Relaxed structures: Ni3AlZn2Ga

Biaxial strain was applied to Ni3AlZn2Ga in the (010) plane. Positive strain is tensile. Indices refer to the conventional cell of the ordered crystal (C2/m). On the hexagonal axes of the simpler crystal in which Al and Zn aren't told apart, (010) is of the type {11-20}. The atoms and the rest of the lattice relaxed, so that the only stress is the imposed one.

Ni3AlZn2Ga (C2/m), -0.8% biaxial strain in the (010) plane, relaxed in r2SCAN (VASP):
{"group": "C2/m", "cell": {"a": 5.605, "b": 8.039, "c": 4.873, "beta": 124.87}, "sites": [["Al", "2b", 0, 0.5, 0], ["Ga", "2a", 0, 0, 0], ["Ni", "2c", 0, 0, 0.5], ["Ni", "4e", 0.25, 0.25, 0], ["Zn", "4f", 0.25, 0.25, 0.5]]}

Ni3AlZn2Ga (C2/m), -0.8% biaxial strain in the (010) plane, relaxed in PBEsol (VASP):
{"group": "C2/m", "cell": {"a": 5.609, "b": 8.022, "c": 4.857, "beta": 124.99}, "sites": [["Al", "2b", 0, 0.5, 0], ["Ga", "2a", 0, 0, 0], ["Ni", "2c", 0, 0, 0.5], ["Ni", "4e", 0.25, 0.25, 0], ["Zn", "4f", 0.25, 0.25, 0.5]]}

Ni3AlZn2Ga (C2/m), -1.6% biaxial strain in the (010) plane, relaxed in r2SCAN (VASP):
{"group": "C2/m", "cell": {"a": 5.56, "b": 8.086, "c": 4.834, "beta": 124.87}, "sites": [["Al", "2b", 0, 0.5, 0], ["Ga", "2a", 0, 0, 0], ["Ni", "2c", 0, 0, 0.5], ["Ni", "4e", 0.25, 0.25, 0], ["Zn", "4f", 0.25, 0.25, 0.5]]}

Ni3AlZn2Ga (C2/m), -1.6% biaxial strain in the (010) plane, relaxed in PBEsol (VASP):
{"group": "C2/m", "cell": {"a": 5.564, "b": 8.069, "c": 4.818, "beta": 124.99}, "sites": [["Al", "2b", 0, 0.5, 0], ["Ga", "2a", 0, 0, 0], ["Ni", "2c", 0, 0, 0.5], ["Ni", "4e", 0.25, 0.25, 0], ["Zn", "4f", 0.25, 0.25, 0.5]]}

Ni3AlZn2Ga (C2/m), -2.4% biaxial strain in the (010) plane, relaxed in r2SCAN (VASP):
{"group": "C2/m", "cell": {"a": 5.515, "b": 8.132, "c": 4.795, "beta": 124.87}, "sites": [["Al", "2b", 0, 0.5, 0], ["Ga", "2a", 0, 0, 0], ["Ni", "2c", 0, 0, 0.5], ["Ni", "4e", 0.25, 0.25, 0], ["Zn", "4f", 0.25, 0.25, 0.5]]}

Ni3AlZn2Ga (C2/m), -2.4% biaxial strain in the (010) plane, relaxed in PBEsol (VASP):
{"group": "C2/m", "cell": {"a": 5.519, "b": 8.117, "c": 4.779, "beta": 124.99}, "sites": [["Al", "2b", 0, 0.5, 0], ["Ga", "2a", 0, 0, 0], ["Ni", "2c", 0, 0, 0.5], ["Ni", "4e", 0.25, 0.25, 0], ["Zn", "4f", 0.25, 0.25, 0.5]]}

Ni3AlZn2Ga (C2/m), -2.4% biaxial strain in the (010) plane, other dimensions held, relaxed in r2SCAN (VASP):
{"group": "C2/m", "cell": {"a": 5.515, "b": 7.993, "c": 4.795, "beta": 124.87}, "sites": [["Al", "2b", 0, 0.5, 0], ["Ga", "2a", 0, 0, 0], ["Ni", "2c", 0, 0, 0.5], ["Ni", "4e", 0.25, 0.25, 0], ["Zn", "4f", 0.25, 0.25, 0.5]]}

Ni3AlZn2Ga (C2/m), -2.4% biaxial strain in the (010) plane, other dimensions held, relaxed in PBEsol (VASP):
{"group": "C2/m", "cell": {"a": 5.519, "b": 7.974, "c": 4.779, "beta": 124.99}, "sites": [["Al", "2b", 0, 0.5, 0], ["Ga", "2a", 0, 0, 0], ["Ni", "2c", 0, 0, 0.5], ["Ni", "4e", 0.25, 0.25, 0], ["Zn", "4f", 0.25, 0.25, 0.5]]}
